Relaxed structures: Hf2ZrTiN4

In Hf2ZrTiN4 at 2 GPa, every Hf atom was replaced by Ru or W. Each began in the structure of Hf2ZrTiN4, and the atoms and the lattice relaxed at 2 GPa within its symmetry.

Ru2ZrTiN4 (Cmmm), at 2 GPa, spin-polarized, relaxed in PBEsol (VASP):
{"group": "Cmmm", "cell": {"a": 6.131, "b": 8.597, "c": 3.035}, "sites": [["N", "4g", 0.2342, 0, 0], ["N", "4j", 0, 0.2405, 0.5], ["Ru", "4e", 0.25, 0.25, 0], ["Ti", "2d", 0, 0, 0.5], ["Zr", "2c", 0, 0.5, 0.5]]}

W2ZrTiN4 (Cmmm), at 2 GPa, relaxed in PBEsol (VASP):
{"group": "Cmmm", "cell": {"a": 6.152, "b": 8.661, "c": 3.043}, "sites": [["N", "4g", 0.2339, 0, 0], ["N", "4j", 0, 0.2409, 0.5], ["Ti", "2d", 0, 0, 0.5], ["W", "4e", 0.25, 0.25, 0], ["Zr", "2c", 0, 0.5, 0.5]]}
